Relaxed structures: AgGe2SiP4

In AgGe2SiP4, every Ag atom was replaced by Cd or Au. Each began in the structure of AgGe2SiP4, and the atoms and the lattice relaxed within its symmetry.

AgGe2SiP4 (Fmm2), relaxed in PBEsol (our DFT code):
{"group": "Fmm2", "cell": {"a": 7.635, "b": 8.305, "c": 10.092}, "sites": [["Ag", "4a", 0, 0, 0.9987], ["Ge", "8b", 0.25, 0.25, 0.2472], ["P", "8c", 0, 0.2359, 0.3893], ["P", "8d", 0.2386, 0, 0.6347], ["Si", "4a", 0, 0, 0.5049]]}

AgGe2SiP4 (Fmm2), relaxed in SOGGA (VASP):
{"group": "Fmm2", "cell": {"a": 7.575, "b": 8.32, "c": 9.97}, "sites": [["Ag", "4a", 0, 0, 0.9974], ["Ge", "8b", 0.25, 0.25, 0.2464], ["P", "8c", 0, 0.2362, 0.39], ["P", "8d", 0.2391, 0, 0.6358], ["Si", "4a", 0, 0, 0.5044]]}

CdGe2SiP4 (Fmm2), relaxed in PBEsol (our DFT code):
{"group": "Fmm2", "cell": {"a": 7.637, "b": 9.172, "c": 9.039}, "sites": [["Cd", "4a", 0, 0, 0.0108], ["Ge", "8b", 0.25, 0.25, 0.2676], ["P", "8c", 0, 0.2259, 0.6069], ["P", "8d", 0.2302, 0, 0.3474], ["Si", "4a", 0, 0, 0.4993]]}

AuGe2SiP4 (Fmm2), relaxed in PBEsol (our DFT code) (doubtful: the cell's symmetry or starting geometry may have kept it from a lower structure):
{"group": "Fmm2", "cell": {"a": 7.894, "b": 7.913, "c": 10.284}, "sites": [["Au", "4a", 0, 0, 0.9941], ["Ge", "8b", 0.25, 0.25, 0.244], ["P", "8c", 0, 0.2395, 0.3734], ["P", "8d", 0.2395, 0, 0.6154], ["Si", "4a", 0, 0, 0.4942]]}

AuGe2SiP4 (Fmm2), relaxed in SOGGA (VASP) (doubtful: it relaxed to a cell whose proportions differ from the given one's by over 8%):
{"group": "Fmm2", "cell": {"a": 7.571, "b": 8.216, "c": 10.048}, "sites": [["Au", "4a", 0, 0, 0.9883], ["Ge", "8b", 0.25, 0.25, 0.2356], ["P", "8c", 0, 0.2398, 0.3783], ["P", "8d", 0.2402, 0, 0.6226], ["Si", "4a", 0, 0, 0.4926]]}
